Relaxed structures: MnAl2O4

In MnAl2O4, every Al atom was replaced by Cr, Fe, Ga or In. Each began in the structure of MnAl2O4, and the atoms and the lattice relaxed within its symmetry.

MnFe2O4 (F-43m), spin-polarized, relaxed in PBEsol:
{"group": "F-43m", "cell": {"a": 8.295}, "sites": [["Fe", "16e", 0.1271, 0.1271, 0.3729], ["Mn", "4a", 0, 0, 0], ["Mn", "4d", 0.25, 0.25, 0.75], ["O", "16e", 0.1204, 0.1204, 0.6204], ["O", "16e", 0.1298, 0.1298, 0.1298]]}

MnFe2O4 (F-43m), held on the lattice of MnAl2O4, spin-polarized, relaxed in PBEsol:
{"group": "F-43m", "cell": {"a": 8.18}, "sites": [["Fe", "16e", 0.1238, 0.1238, 0.3762], ["Mn", "4a", 0, 0, 0], ["Mn", "4d", 0.25, 0.25, 0.75], ["O", "16e", 0.1121, 0.1121, 0.6121], ["O", "16e", 0.1397, 0.1397, 0.1397]]}
